Crystal record: Mg2TiCrO6 (P4/mmm)

Mg2TiCrO6 was derived from Ca2TiMnO6 (P4/mmm; itself made from SrTiO3 by substitution) by replacing Mn by Cr, then replacing Ca by Mg.

How was it computed?
Structure relaxed by PBE in the program VASP. Relaxed separately: the machine-learned potential SevenNet-0.

Computing times, on virtual CPUs of a shared server
Method | k-points | One run
PBE (VASP) | 9×9×5 | 2.7 min on 2 CPUs
SevenNet-0 | n/a | under 1 s on 1 CPU
One run is the wall time to compute the 10-atom cell from scratch, at fixed geometry with those k-points, plus any analysis of its bands, orbitals and charges, which differs between methods.

A machine-learned potential finds that this structure, once disturbed, distorts and gains at least 330 meV per atom. The density of states is a broadened average over interpolated bands, and can be 20% or more from the value at the Fermi level itself. PBE often misses the gap of magnetic compounds like this one. Bulk Mg2TiCrO6 was computed with parallel spins. At its relaxed geometry under PBE, one antiparallel start ends about 30 meV per magnetic atom higher, and no other order was tried.

Where are the atoms?
The crystal is tetragonal (P4/mmm). Its primitive cell in JSON:
{"lattice_angstrom": [[3.7744, 0.0, 0.0], [0.0, 3.7744, 0.0], [0.0, 0.0, 7.5875]], "species": ["O", "O", "O", "O", "O", "O", "Mg", "Mg", "Ti", "Cr"], "fractional": [[0.0, 0.5, 0.0], [0.5, 0.0, 0.0], [0.5, 0.5, 0.7541], [0.0, 0.5, 0.5], [0.5, 0.0, 0.5], [0.5, 0.5, 0.2459], [0.0, 0.0, 0.7557], [0.0, 0.0, 0.2443], [0.5, 0.5, 0.5], [0.5, 0.5, 0.0]]}

What is known of its stability?
At 0 K, SevenNet-0 finds it unstable, with imaginary vibration at the zone centre (down to 241i cm⁻¹).

What does the calculation predict?
Method | Formation energy (eV/atom) | Spin moment per atom (μB) | Volume per atom (Å³) | Density of states at E_F (states/eV per atom)
PBE | −2.169 | 0.20 | 10.81 | 0.31
SevenNet-0 | n/a | n/a | 11.09 | n/a

It has no band gap in PBE, and the states at the Fermi level are mainly Cr d.